Relaxed structures: CsTlF2

Films of CsTlF2 were cut with (001) or (010) faces. Each has the bulk's composition, and bare surfaces. Indices refer to the conventional cell of the ordered crystal (C2/m). The in-plane lattice was held at the bulk's, and all atoms relaxed.

The (001) surface of CsTlF2 (C2/m), 10.8 Å film, relaxed in HSE06 (VASP):
16
Lattice="7.2727 0.0516 0 -2.2139 5.1736 0 0 0 23.6473" pbc="T T F"
F 5.496 2.352 6.377
Cs 3.107 1.33 6.987
Tl -0.451 2.868 8.124
F 0.778 0.333 8.632
F 4.92 2.105 9.469
Tl 3.728 4.656 9.47
Cs 2.271 0.972 11.158
F 4.667 5.057 11.575
F 1.184 3.567 12.072
Cs 5.794 2.479 12.49
F 3.145 1.346 14.178
Tl 2.122 3.969 14.178
F 0.014 3.066 15.016
Tl 1.243 0.532 15.524
Cs 4.958 2.121 16.66
F 2.569 1.099 17.27

The (001) surface of CsTlF2 (C2/m), 10.8 Å film, relaxed in PBEsol (Quantum ESPRESSO):
16
Lattice="7.0259 0.0029 0 -2.1727 5.0775 0 0 0 23.6473" pbc="T T F"
F 5.387 2.305 6.529
Cs 3.014 1.29 7.073
Tl -0.412 2.827 8.35
F 0.734 0.314 8.692
Tl 3.48 4.493 9.529
F 4.649 1.989 9.568
Cs 2.19 0.937 11.16
F 4.418 4.894 11.62
F 1.178 3.508 12.027
Cs 5.579 2.387 12.487
F 3.12 1.335 14.08
Tl 2.115 3.909 14.118
F 0.009 3.007 14.955
Tl 1.155 0.494 15.298
Cs 4.755 2.035 16.574
F 2.382 1.019 17.118

The (001) surface of CsTlF2 (C2/m), 10.8 Å film, relaxed in r2SCAN (VASP):
16
Lattice="7.1151 0.0213 0 -2.187 5.1108 0 0 0 23.6473" pbc="T T F"
F 5.454 2.334 6.552
Cs 3.009 1.288 7.041
Tl -0.437 2.836 8.381
F 0.681 0.291 8.67
Tl 3.498 4.52 9.493
F 4.703 2.013 9.568
Cs 2.214 0.947 11.151
F 4.458 4.931 11.573
F 1.231 3.55 12.075
Cs 5.662 2.423 12.496
F 3.173 1.358 14.079
Tl 2.191 3.961 14.155
F 0.08 3.058 14.977
Tl 1.198 0.513 15.266
Cs 4.867 2.083 16.607
F 2.422 1.036 17.095

The (010) surface of CsTlF2 (C2/m), 8.3 Å film, relaxed in HSE06 (VASP):
24
Lattice="11.9431 -0.0162 0 -0.0819 6.2781 0 0 0 18.5314" pbc="T T F"
Cs 7.345 1.533 6.414
Cs 4.517 4.729 6.414
Tl 1.787 1.533 6.52
F 4.281 1.514 6.524
F 7.58 4.748 6.524
Tl 10.074 4.729 6.52
F 9.982 2.427 6.633
F 1.879 3.835 6.633
F 7.583 0.799 9.266
F 1.808 1.535 9.266
Cs 10.524 1.527 9.266
Tl 4.458 1.581 9.266
Cs 1.337 4.735 9.266
Tl 7.404 4.681 9.266
F 10.053 4.727 9.266
F 4.279 5.462 9.266
F 9.982 2.427 11.898
F 1.879 3.835 11.898
Tl 1.787 1.533 12.012
F 4.281 1.514 12.007
F 7.58 4.748 12.007
Tl 10.074 4.729 12.012
Cs 7.345 1.533 12.117
Cs 4.517 4.729 12.117

The (010) surface of CsTlF2 (C2/m), 8.3 Å film, relaxed in PBEsol (Quantum ESPRESSO):
24
Lattice="11.4692 -0.005 0 -0.0734 6.0948 0 0 0 18.5314" pbc="T T F"
Cs 7.108 1.485 6.425
Cs 4.288 4.605 6.425
Tl 1.593 1.504 6.619
F 4.111 1.522 6.59
F 9.757 2.276 6.62
F 1.639 3.814 6.62
F 7.285 4.567 6.59
Tl 9.803 4.586 6.619
F 7.18 0.825 9.266
Cs 10.072 1.457 9.266
F 1.667 1.563 9.266
Tl 4.381 1.586 9.266
Tl 7.015 4.504 9.266
F 9.729 4.527 9.266
Cs 1.323 4.633 9.266
F 4.216 5.264 9.266
Tl 1.593 1.504 11.912
F 4.111 1.522 11.942
F 9.757 2.276 11.911
F 1.639 3.814 11.911
F 7.285 4.567 11.942
Tl 9.803 4.586 11.912
Cs 7.108 1.485 12.106
Cs 4.288 4.605 12.106

The (010) surface of CsTlF2 (C2/m), 8.3 Å film, relaxed in r2SCAN (VASP):
24
Lattice="11.5614 0.0584 0 -0.0402 6.1756 0 0 0 18.5314" pbc="T T F"
Cs 7.173 1.546 6.41
Cs 4.348 4.688 6.41
Tl 1.609 1.512 6.588
F 4.127 1.564 6.571
F 9.859 2.413 6.601
F 1.662 3.821 6.601
F 7.394 4.67 6.571
Tl 9.913 4.722 6.588
F 7.265 0.805 9.266
Cs 10.171 1.54 9.266
F 1.715 1.589 9.266
Tl 4.392 1.655 9.266
Tl 7.129 4.579 9.266
F 9.806 4.645 9.266
Cs 1.35 4.694 9.266
F 4.256 5.429 9.266
Tl 1.609 1.512 11.944
F 9.859 2.413 11.931
F 1.662 3.821 11.931
Tl 9.913 4.722 11.944
F 4.127 1.564 11.96
F 7.394 4.67 11.96
Cs 7.173 1.546 12.122
Cs 4.348 4.688 12.122
